Monoclinic CoSeO4F from first principles

The starting structure is that of FeSO4F (C2/c), with Fe replaced by Co, and S replaced by Se.

VASP relaxed the atoms and the lattice in PBE+U, with PBE PAW potentials (O, F, Co, Se), a 520 eV cutoff, Gaussian smearing of 0.05 eV, U = 3.32 eV on Co d and 5×5×4 k-points along the computed cell's own vectors. r2SCAN was run once at that geometry, with no U, from the same starting spins. The spins are collinear and spin–orbit coupling is left out, so no moment has an orbital part. An atom's moment is the part within a sphere round it, so the atoms' moments needn't add up to the cell's. In a test, such moments on V to Ni lay typically 0.2 to 0.4 μB from measured ordered moments. In a test, a search of spin orders like the one below ended with antiparallel spins for three in four known antiferromagnets, and with parallel ones for seven in eight ferromagnets.

Computing times, on virtual CPUs of a shared Intel Xeon server
Method | k-points | Work | Runs | Total CPU time
PBE+U (VASP) | 5×5×4 | 1 cell of 14 atoms, relaxed | 19 | 24 h
r2SCAN (VASP) | 5×5×4 | 1 cell of 14 atoms, fixed geometry | 1 | 1.9 h
A total includes any relaxation, mostly from another method's geometry, and further runs for band edges, spin states, other properties or references, whose cells and meshes can differ.

The PBE+U formation energy is against the pure elements, each relaxed by the same method but with no U on Co. It includes the fitted corrections of Wang et al. (2021) that the Materials Project uses: −0.687 eV for each O, −0.462 eV for each F and −1.638 eV for each Co. In a test on known compounds, such values lay typically 0.05 eV per atom from measured enthalpies, and over 0.18 in one case of ten. It doesn't show whether the crystal is stable against other compounds.

Net spin moment of the 14-atom cell: PBE+U gives 0.00 μB, r2SCAN gives 0.00 μB
Formation energy: PBE+U gives −1.305 eV/atom
Volume: PBE+U gives 13.11 Å³ per atom

In PBE+U the state given has antiparallel spins that cancel, and a gap at the computed k-points. Its spins started with sizes of 4 μB on Co. The crystal was first relaxed from a start with parallel spins, and two other patterns of signs were then tried at that geometry. The lower lay 73 meV per atom of Co below the first state, so it was relaxed in its turn and is the one given. The first had parallel spins, with a net moment of 8.00 μB for this cell. An order that wasn't tried may lie lower. The same was done from low starting moments on Co, which ended 65 meV per atom higher, with no moment on Co. The relaxation kept the symmetry of the atoms and their starting spins. Any distortions of under 0.02 Å were then averaged out.

The crystal is monoclinic (C2/c). Its 14-atom cell in fractional coordinates:
a, b, c = 5.328, 5.328, 7.419 Å; α, β, γ = 110.33°, 110.33°, 89.76°
O 0.8121 0.8324 0.5517
O 0.1879 0.1676 0.4483
O 0.1676 0.1879 0.9483
O 0.8324 0.8121 0.0517
O 0.6202 0.1613 0.8407
O 0.3798 0.8387 0.1593
O 0.8387 0.3798 0.6593
O 0.1613 0.6202 0.3407
F 0.3152 0.6848 0.75
F 0.6848 0.3152 0.25
Co 0 0.5 0.5
Co 0.5 0 0
Se 0.8722 0.1278 0.75
Se 0.1278 0.8722 0.25

Spin moments in μB, in the same order of atoms:
PBE+U: 0.08 0.08 −0.08 −0.08 −0.11 −0.11 0.11 0.11 0.00 0.00 3.13 −3.13 0.00 0.00
r2SCAN: 0.09 0.09 −0.09 −0.09 −0.12 −0.12 0.12 0.12 0.00 0.00 3.09 −3.09 0.00 0.00